Relaxed structures: InAl3B4As8

In InAl3B4As8, one As atom in 24 (site 6 of 8) was replaced by S or Sb. All runs used one cell of 48 atoms, in which the atoms and the lattice relaxed.

InAl3B4As8 (started in Cm), relaxed in HSE06:
{"group": "R3m", "cell": {"a": 3.718, "c": 75.108}, "sites": [["Al", "3a", 0, 0, 0.0044], ["Al", "3a", 0, 0, 0.7533], ["Al", "3a", 0, 0, 0.8714], ["As", "3a", 0, 0, 0.0373], ["As", "3a", 0, 0, 0.1555], ["As", "3a", 0, 0, 0.2735], ["As", "3a", 0, 0, 0.4068], ["As", "3a", 0, 0, 0.5249], ["As", "3a", 0, 0, 0.658], ["As", "3a", 0, 0, 0.7861], ["As", "3a", 0, 0, 0.9043], ["B", "3a", 0, 0, 0.128], ["B", "3a", 0, 0, 0.2462], ["B", "3a", 0, 0, 0.3792], ["B", "3a", 0, 0, 0.4973], ["In", "3a", 0, 0, 0.6237]]}

InAl3B4As8 (started in Cm), relaxed in HISS:
{"group": "R3m", "cell": {"a": 3.702, "c": 74.72}, "sites": [["Al", "3a", 0, 0, 0.0043], ["Al", "3a", 0, 0, 0.7532], ["Al", "3a", 0, 0, 0.8715], ["As", "3a", 0, 0, 0.0372], ["As", "3a", 0, 0, 0.1555], ["As", "3a", 0, 0, 0.2737], ["As", "3a", 0, 0, 0.4068], ["As", "3a", 0, 0, 0.525], ["As", "3a", 0, 0, 0.658], ["As", "3a", 0, 0, 0.7861], ["As", "3a", 0, 0, 0.9044], ["B", "3a", 0, 0, 0.128], ["B", "3a", 0, 0, 0.2463], ["B", "3a", 0, 0, 0.3792], ["B", "3a", 0, 0, 0.4974], ["In", "3a", 0, 0, 0.6236]]}

S substituting for As (site 6 of 8) in InAl3B4As8 (Cm), 1 in 24, relaxed in r2SCAN:
48
Lattice="-0.0002 -6.5005 0.0309 5.6643 -3.2501 0.0154 -1.8881 0.9617 24.8385" pbc="T T T"
As 0 -4.383 0.635
As 3.773 -4.372 0.64
As 1.891 -1.121 0.623
In -0.002 -4.362 3.224
In 3.775 -4.362 3.228
In 1.892 -1.11 3.21
As 3.777 -8.683 4.491
As 1.885 -5.431 4.473
As 0.002 -2.181 4.455
B 3.776 -8.678 6.541
B 1.887 -5.425 6.524
B 0.001 -2.176 6.507
As 0 -6.511 7.183
As 3.776 -6.506 7.174
As 1.888 -3.261 7.167
Al -0.003 -6.503 9.649
Al 3.776 -6.496 9.635
Al 1.89 -3.253 9.633
As 1.895 -7.573 10.605
As -0.007 -4.323 10.59
As 3.776 -4.329 10.606
B 1.902 -7.564 12.684
B -0.015 -4.314 12.67
B 3.776 -4.298 12.685
As 1.884 -5.399 13.307
As 0.004 -2.149 13.291
As 3.776 -8.66 13.354
B 1.403 -5.12 15.236
B 0.484 -1.869 15.221
B 3.776 -2.283 15.401
As 0.01 -6.48 15.989
As 1.877 -3.229 15.973
S 3.776 -6.964 16.084
Al 3.776 -6.783 18.33
Al 1.868 -3.432 18.423
Al 0.021 -0.182 18.408
As 3.777 -4.572 19.267
As -0.01 -4.519 19.377
As 1.899 -1.269 19.362
B -0.001 -4.513 21.439
B 3.776 -4.544 21.374
B 1.889 -1.262 21.424
As 1.895 -5.599 22.079
As 3.776 -2.363 22.052
As -0.007 -2.35 22.064
Al 1.894 -5.586 24.541
Al -0.006 -2.336 24.525
Al 3.776 -2.349 24.517

S substituting for As (site 6 of 8) in InAl3B4As8 (Cm), 1 in 24, relaxed in PBEsol (doubtful: it relaxed to a cell whose proportions differ from the given one's by over 8%):
48
Lattice="-0.0008 -6.4514 0.0256 5.6176 -3.225 0.0126 -1.8735 0.9746 24.8544" pbc="T T T"
As 0 -4.344 0.634
As 3.742 -4.332 0.645
As 1.876 -1.107 0.627
In -0.002 -4.325 3.208
In 3.744 -4.323 3.219
In 1.875 -1.096 3.2
As 3.746 -8.611 4.507
As 1.868 -5.386 4.493
As 0.003 -2.163 4.477
B 1.869 -5.384 6.54
B 0.001 -2.159 6.525
B 3.744 -8.61 6.554
As -0.002 -6.46 7.182
As 3.744 -6.456 7.174
As 1.871 -3.233 7.169
Al 3.744 -6.448 9.639
Al 1.873 -3.228 9.64
Al -0.002 -6.454 9.652
As 1.878 -7.518 10.636
As -0.007 -4.293 10.624
As 3.745 -4.298 10.635
B 1.882 -7.513 12.71
B -0.012 -4.287 12.698
B 3.744 -4.277 12.707
As 1.871 -5.364 13.317
As -0.001 -2.139 13.304
As 3.743 -8.596 13.357
B 0.428 -1.878 15.25
B 1.448 -5.107 15.266
B 3.743 -2.242 15.402
S 3.739 -6.847 16.031
As -0.005 -6.417 15.982
As 1.875 -3.191 15.97
Al 3.743 -6.693 18.296
Al 1.853 -3.38 18.413
Al 0.018 -0.154 18.4
As 3.745 -4.512 19.287
As -0.017 -4.454 19.384
As 1.889 -1.228 19.372
B 3.744 -4.482 21.379
B -0.006 -4.45 21.44
B 1.876 -1.223 21.428
As 3.744 -2.318 22.039
As 1.876 -5.527 22.064
As -0.007 -2.302 22.051
Al 1.876 -5.514 24.525
Al -0.006 -2.291 24.513
Al 3.743 -2.306 24.504

S substituting for As (site 6 of 8) in InAl3B4As8 (Cm), 1 in 24, relaxed in HSE06:
48
Lattice="0 -6.4783 0.0303 5.6433 -3.2391 0.0151 -1.8813 0.9607 24.844" pbc="T T T"
As 0 -4.367 0.643
As 3.759 -4.356 0.649
As 1.884 -1.117 0.631
In 0 -4.356 3.229
In 3.766 -4.344 3.235
In 1.877 -1.107 3.216
As 3.758 -8.651 4.496
As 1.884 -5.414 4.479
As 0.001 -2.183 4.461
B 3.762 -8.648 6.546
B 1.88 -5.407 6.528
B 0.001 -2.169 6.512
As 0 -6.488 7.178
As 3.762 -6.483 7.171
As 1.881 -3.248 7.165
Al -0.002 -6.481 9.647
Al 3.763 -6.474 9.633
Al 1.883 -3.241 9.633
As 1.889 -7.547 10.616
As -0.008 -4.309 10.602
As 3.762 -4.315 10.617
B 1.894 -7.538 12.693
B -0.014 -4.299 12.678
B 3.762 -4.287 12.692
As 1.877 -5.38 13.306
As 0.003 -2.141 13.29
As 3.762 -8.629 13.357
B 1.4 -5.102 15.237
B 0.479 -1.863 15.223
B 3.761 -2.275 15.401
As 0.003 -6.451 15.985
As 1.877 -3.212 15.97
S 3.762 -6.931 16.073
Al 3.762 -6.757 18.32
Al 1.86 -3.418 18.42
Al 0.021 -0.179 18.405
As 3.762 -4.555 19.277
As -0.012 -4.501 19.384
As 1.893 -1.262 19.369
B -0.001 -4.495 21.443
B 3.762 -4.524 21.379
B 1.882 -1.256 21.428
As 3.762 -2.352 22.048
As 1.887 -5.577 22.076
As -0.006 -2.338 22.061
Al 1.887 -5.563 24.541
Al -0.006 -2.324 24.526
Al 3.761 -2.338 24.517

S substituting for As (site 6 of 8) in InAl3B4As8 (Cm), 1 in 24, relaxed in HISS:
48
Lattice="-0.0005 -6.4528 0.0303 5.6193 -3.226 0.0151 -1.8731 0.9565 24.717" pbc="T T T"
As 0 -4.35 0.648
As 1.876 -1.113 0.636
As 3.743 -4.339 0.653
In -0.002 -4.334 3.216
In 3.746 -4.332 3.221
In 1.875 -1.104 3.204
As 1.871 -5.395 4.444
As 0.002 -2.171 4.426
As 3.746 -8.623 4.461
B 3.746 -8.613 6.504
B 1.872 -5.385 6.486
B 0.001 -2.159 6.47
As -0.001 -6.461 7.136
As 3.746 -6.456 7.127
As 1.873 -3.234 7.121
Al -0.003 -6.454 9.594
Al 3.746 -6.447 9.578
Al 1.875 -3.227 9.579
As -0.008 -4.29 10.54
As 1.881 -7.516 10.554
As 3.746 -4.297 10.555
B 1.887 -7.509 12.622
B -0.014 -4.282 12.608
B 3.746 -4.271 12.622
As 1.869 -5.358 13.235
As 0.004 -2.132 13.22
As 3.746 -8.596 13.286
B 0.486 -1.851 15.141
B 1.387 -5.078 15.157
B 3.746 -2.273 15.321
As 0.001 -6.426 15.907
As 1.871 -3.2 15.891
S 3.745 -6.913 15.999
Al 3.746 -6.728 18.234
Al 1.853 -3.405 18.331
Al 0.02 -0.178 18.316
As 3.746 -4.536 19.184
As -0.011 -4.483 19.288
As 1.885 -1.257 19.273
B -0.001 -4.478 21.338
B 3.746 -4.506 21.277
B 1.874 -1.251 21.324
As 3.746 -2.342 21.945
As 1.878 -5.555 21.971
As -0.006 -2.329 21.956
Al 1.878 -5.542 24.425
Al -0.005 -2.316 24.411
Al 3.746 -2.329 24.402

Sb substituting for As (site 6 of 8) in InAl3B4As8 (Cm), 1 in 24, relaxed in r2SCAN:
48
Lattice="0 -6.4855 0 5.6166 -3.2428 -0.0001 -1.8726 1.0811 25.1106" pbc="T T T"
As 0 -4.324 0.663
As 3.744 -4.324 0.653
As 1.872 -1.081 0.653
In 1.872 -7.566 3.24
In -0.001 -4.323 3.248
In 3.744 -4.323 3.24
As 1.873 -5.405 4.497
As 0 -2.159 4.497
As 3.742 -2.163 4.497
B 1.873 -5.404 6.549
B 0 -2.16 6.549
B 3.743 -2.162 6.548
As 3.744 -6.485 7.198
As 1.872 -3.242 7.204
As 0 0.001 7.204
Al 3.744 -6.485 9.661
Al 1.872 -3.242 9.672
Al 0 0 9.672
As 1.877 -7.563 10.635
As -0.005 -4.32 10.636
As 3.744 -4.329 10.635
B 0.002 -4.325 12.714
B 3.744 -4.321 12.714
B 1.87 -1.082 12.714
As 1.85 -5.392 13.362
As 3.744 -2.187 13.362
As 0.022 -2.149 13.362
B 1.775 -5.348 15.429
B 3.744 -2.273 15.429
B 0.097 -2.106 15.429
Sb 3.744 -6.485 16.135
As 1.872 -3.242 16.098
As 0 0 16.098
Al 1.872 -3.243 18.593
Al 0 0 18.593
Al 3.744 -6.486 18.75
As 0.025 -4.339 19.613
As 3.744 -4.295 19.613
As 1.847 -1.096 19.613
B 0.017 -4.334 21.689
B 3.744 -4.305 21.689
B 1.855 -1.091 21.689
As 3.744 -8.644 22.342
As 1.875 -5.407 22.342
As -0.003 -2.164 22.343
Al 3.744 -8.644 24.806
Al 1.875 -5.407 24.806
Al -0.003 -2.164 24.806

Sb substituting for As (site 6 of 8) in InAl3B4As8 (Cm), 1 in 24, relaxed in PBEsol (doubtful: it relaxed to a cell whose proportions differ from the given one's by over 8%):
48
Lattice="-0.0005 -6.4379 0.0006 5.5747 -3.2185 0.0013 -1.8536 1.0706 25.142" pbc="T T T"
As -0.002 -4.291 0.676
As 3.715 -4.291 0.658
As 1.857 -1.072 0.657
In 1.861 -7.51 3.231
In 0.001 -4.292 3.247
In 3.718 -4.293 3.231
As 1.863 -5.367 4.526
As 0.003 -2.141 4.525
As 3.714 -2.15 4.526
B 1.861 -5.366 6.574
B 0.002 -2.144 6.573
B 3.716 -2.147 6.574
As 3.718 -6.438 7.208
As 1.86 -3.219 7.214
As 0.002 -0.001 7.213
Al 3.719 -6.439 9.673
Al 1.861 -3.22 9.687
Al 0.003 -0.001 9.686
As 1.866 -7.509 10.676
As -0.003 -4.29 10.675
As 3.719 -4.299 10.677
B 0.002 -4.293 12.746
B 3.719 -4.293 12.748
B 1.861 -1.074 12.747
As 1.84 -5.354 13.382
As 3.719 -2.17 13.383
As 0.022 -2.136 13.382
B 1.763 -5.31 15.446
B 3.719 -2.26 15.446
B 0.1 -2.091 15.446
Sb 3.718 -6.439 16.145
As 1.86 -3.22 16.101
As 0.002 -0.001 16.101
Al 1.861 -3.221 18.595
Al 0.004 -0.002 18.594
Al 3.719 -6.44 18.759
As 0.031 -4.311 19.645
As 3.72 -4.261 19.646
As 1.833 -1.092 19.646
B 0.019 -4.303 21.714
B 3.719 -4.275 21.714
B 1.845 -1.084 21.714
As 3.719 -8.581 22.352
As 1.865 -5.369 22.351
As -0.001 -2.15 22.351
Al 3.719 -8.58 24.816
Al 1.866 -5.37 24.814
Al -0.002 -2.151 24.814

Sb substituting for As (site 6 of 8) in InAl3B4As8 (Cm), 1 in 24, relaxed in HSE06:
48
Lattice="0 -6.4617 0 5.5961 -3.2309 0 -1.8652 1.077 25.114" pbc="T T T"
As 1.865 -7.538 0.659
As -0.001 -4.307 0.673
As 3.73 -4.307 0.659
In 1.869 -7.539 3.244
In 3.732 -4.312 3.244
In -0.001 -4.308 3.256
As 1.868 -5.387 4.503
As 0.003 -2.15 4.503
As 3.729 -2.16 4.503
B 1.867 -5.386 6.555
B 0.001 -2.154 6.555
B 3.73 -2.156 6.555
As 3.732 -6.463 7.195
As 1.866 -3.232 7.201
As 0.001 -0.001 7.201
Al 3.731 -6.463 9.659
Al 1.866 -3.232 9.671
Al 0 -0.001 9.671
As 1.871 -7.536 10.648
As -0.005 -4.306 10.648
As 3.731 -4.315 10.648
B 0 -4.308 12.722
B 3.731 -4.308 12.722
B 1.865 -1.078 12.722
As 1.845 -5.373 13.364
As 3.731 -2.178 13.364
As 0.02 -2.142 13.364
B 1.77 -5.33 15.43
B 3.73 -2.264 15.43
B 0.095 -2.099 15.43
Sb 3.73 -6.462 16.129
As 1.865 -3.231 16.091
As 0 0 16.091
Al 0 -6.46 18.586
Al 1.865 -3.229 18.586
Al 3.73 -6.46 18.741
As 0.025 -4.321 19.618
As 3.73 -4.277 19.618
As 1.84 -1.09 19.618
B 0.015 -4.315 21.69
B 3.73 -4.289 21.69
B 1.85 -1.084 21.69
As 3.73 -8.61 22.337
As 1.869 -5.386 22.337
As -0.004 -2.155 22.337
Al 3.73 -8.61 24.805
Al 1.869 -5.386 24.804
Al -0.005 -2.155 24.805

Sb substituting for As (site 6 of 8) in InAl3B4As8 (Cm), 1 in 24, relaxed in HISS:
48
Lattice="0 -6.4365 0 5.5742 -3.2182 0 -1.8581 1.0729 24.985" pbc="T T T"
As 0 -4.29 0.671
As 3.716 -4.291 0.666
As 1.858 -1.072 0.666
In 0.001 -4.292 3.236
In 3.716 -4.291 3.234
In 1.858 -1.073 3.235
As 1.858 -5.364 4.469
As 0 -2.147 4.469
As 3.717 -2.145 4.469
B 1.858 -5.364 6.513
B 0.001 -2.145 6.513
B 3.716 -2.147 6.513
As 3.717 -6.437 7.152
As 1.858 -3.219 7.157
As 0 0 7.157
Al 3.716 -6.437 9.605
Al 1.858 -3.219 9.617
Al 0 0 9.617
As 1.863 -7.507 10.586
As -0.005 -4.288 10.586
As 3.716 -4.297 10.586
B 0.001 -4.292 12.652
B 3.716 -4.29 12.652
B 1.857 -1.073 12.652
As 1.838 -5.352 13.293
As 3.716 -2.169 13.293
As 0.02 -2.134 13.293
B 1.764 -5.31 15.351
B 3.716 -2.254 15.351
B 0.094 -2.091 15.351
Sb 3.716 -6.437 16.047
As 1.858 -3.218 16.01
As 0 0 16.01
Al 1.858 -3.218 18.496
Al 0 0.001 18.496
Al 3.716 -6.436 18.649
As 0.024 -4.304 19.52
As 3.716 -4.262 19.52
As 1.833 -1.086 19.52
B 0.015 -4.299 21.584
B 3.716 -4.273 21.584
B 1.843 -1.081 21.584
As 3.716 -8.578 22.23
As 1.861 -5.365 22.23
As -0.003 -2.147 22.23
Al 3.716 -8.579 24.687
Al 1.86 -5.364 24.687
Al -0.002 -2.146 24.687
